Relaxed structures: InGa4AsSb4

Biaxial strain was applied to InGa4AsSb4 in the (0001) plane. Positive strain is tensile. Indices refer to the conventional cell of the ordered crystal (R3m). The atoms and the rest of the lattice relaxed, so that the only stress is the imposed one.

InGa4AsSb4 (R3m), relaxed in PBEsol (VASP):
{"group": "R3m", "cell": {"a": 4.319, "c": 53.057}, "sites": [["As", "3a", 0, 0, 0.053], ["Ga", "3a", 0, 0, 0.1992], ["Ga", "3a", 0, 0, 0.3993], ["Ga", "3a", 0, 0, 0.5991], ["Ga", "3a", 0, 0, 0.7994], ["In", "3a", 0, 0, 0.0035], ["Sb", "3a", 0, 0, 0.2491], ["Sb", "3a", 0, 0, 0.4494], ["Sb", "3a", 0, 0, 0.6487], ["Sb", "3a", 0, 0, 0.8492]]}

InGa4AsSb4 (R3m), -2% biaxial strain in the (0001) plane, relaxed in PBEsol (VASP):
{"group": "R3m", "cell": {"a": 4.233, "c": 53.671}, "sites": [["As", "3a", 0, 0, 0.9471], ["Ga", "3a", 0, 0, 0.2003], ["Ga", "3a", 0, 0, 0.4007], ["Ga", "3a", 0, 0, 0.6003], ["Ga", "3a", 0, 0, 0.8005], ["In", "3a", 0, 0, 0.996], ["Sb", "3a", 0, 0, 0.1511], ["Sb", "3a", 0, 0, 0.3518], ["Sb", "3a", 0, 0, 0.5509], ["Sb", "3a", 0, 0, 0.7513]]}

InGa4AsSb4 (R3m), -1% biaxial strain in the (0001) plane, relaxed in PBEsol (VASP):
{"group": "R3m", "cell": {"a": 4.276, "c": 53.356}, "sites": [["As", "3a", 0, 0, 0.947], ["Ga", "3a", 0, 0, 0.2005], ["Ga", "3a", 0, 0, 0.4008], ["Ga", "3a", 0, 0, 0.6005], ["Ga", "3a", 0, 0, 0.8006], ["In", "3a", 0, 0, 0.9963], ["Sb", "3a", 0, 0, 0.1509], ["Sb", "3a", 0, 0, 0.3515], ["Sb", "3a", 0, 0, 0.5507], ["Sb", "3a", 0, 0, 0.7511]]}

InGa4AsSb4 (R3m), +1% biaxial strain in the (0001) plane, relaxed in PBEsol (VASP):
{"group": "R3m", "cell": {"a": 4.362, "c": 52.771}, "sites": [["As", "3a", 0, 0, 0.0531], ["Ga", "3a", 0, 0, 0.1991], ["Ga", "3a", 0, 0, 0.3992], ["Ga", "3a", 0, 0, 0.599], ["Ga", "3a", 0, 0, 0.7992], ["In", "3a", 0, 0, 0.0032], ["Sb", "3a", 0, 0, 0.2493], ["Sb", "3a", 0, 0, 0.4496], ["Sb", "3a", 0, 0, 0.6489], ["Sb", "3a", 0, 0, 0.8494]]}

InGa4AsSb4 (R3m), +2% biaxial strain in the (0001) plane, relaxed in PBEsol (VASP):
{"group": "R3m", "cell": {"a": 4.406, "c": 52.487}, "sites": [["As", "3a", 0, 0, 0.0532], ["Ga", "3a", 0, 0, 0.199], ["Ga", "3a", 0, 0, 0.399], ["Ga", "3a", 0, 0, 0.5989], ["Ga", "3a", 0, 0, 0.799], ["In", "3a", 0, 0, 0.003], ["Sb", "3a", 0, 0, 0.2495], ["Sb", "3a", 0, 0, 0.4497], ["Sb", "3a", 0, 0, 0.6491], ["Sb", "3a", 0, 0, 0.8495]]}

InGa4AsSb4 (R3m), +2% biaxial strain in the (0001) plane, other dimensions held, relaxed in PBEsol (VASP):
{"group": "R3m", "cell": {"a": 4.406, "c": 53.057}, "sites": [["As", "3a", 0, 0, 0.053], ["Ga", "3a", 0, 0, 0.1991], ["Ga", "3a", 0, 0, 0.3992], ["Ga", "3a", 0, 0, 0.599], ["Ga", "3a", 0, 0, 0.7992], ["In", "3a", 0, 0, 0.0031], ["Sb", "3a", 0, 0, 0.2494], ["Sb", "3a", 0, 0, 0.4496], ["Sb", "3a", 0, 0, 0.649], ["Sb", "3a", 0, 0, 0.8495]]}
